Computed properties of ErNbO4 (I-4m2)

The starting structure is that of TiO2 (I4_1/amd), with Ti replaced by equal parts of Er and Nb in one ordered arrangement.

Method
PBEsol: plane-wave DFT, gave the structure
SevenNet-l3i5: machine-learned potential, relaxed for itself
r2SCAN: meta-GGA DFT, at the PBEsol geometry

Computing times, on virtual CPUs of a shared Intel Xeon (Granite Rapids) server
Method | k-points | One run
PBEsol | 10×10×10 | 1.8 min on 4 CPUs
r2SCAN | 10×10×10 | 4.2 min on 2 CPUs
HSE06 | 5×5×5 | 3.7 min on 2 CPUs
SevenNet-l3i5 | n/a | under 1 s on 1 CPU
One run is the wall time to compute the 6-atom cell from scratch, at fixed geometry with those k-points, plus any analysis of its bands, orbitals and charges, which differs between methods.

A machine-learned potential finds that this structure, once disturbed, distorts and gains at least 11 meV per atom. The density of states is a broadened average over interpolated bands, and can be 20% or more from the value at the Fermi level itself. PBEsol: Without U the 4f levels lie too near the Fermi level. r2SCAN: Without U the 4f levels lie too near the Fermi level. The spins were started parallel, and another order may lie lower. The k-mesh alone can make changes of about 3% in the density of states, so its trend here is hardly resolved. A review of the runs doubts the density of states, as the average over energy may be far from the value at the Fermi level itself, and can even change the other way.

Properties
Property | Method and value
Formation energy (eV/atom) | PBEsol gives −2.993, SevenNet-l3i5 gives −3.026
Spin moment per atom (μB) | PBEsol gives 0.50, r2SCAN gives 0.50
Volume per atom (Å³) | PBEsol gives 14.36, SevenNet-l3i5 gives 14.96
Density of states at E_F (states/eV per atom) | PBEsol gives 1.07, r2SCAN gives 0.92

It has no band gap in PBEsol, and the states at the Fermi level are mainly Er f.

Stability
At 0 K, SevenNet-l3i5 finds it unstable, with imaginary vibration at the zone centre (down to 152i cm⁻¹).

Structure
{"space_group": "I-4m2 (No. 119)", "abc_angstrom": [3.993, 3.993, 10.809], "angles": [90, 90, 90], "sites": [["O", "4f", 0, 0.5, 0.0691], ["O", "4e", 0, 0, 0.224], ["Nb", "2c", 0, 0.5, 0.25], ["Er", "2a", 0, 0, 0]]}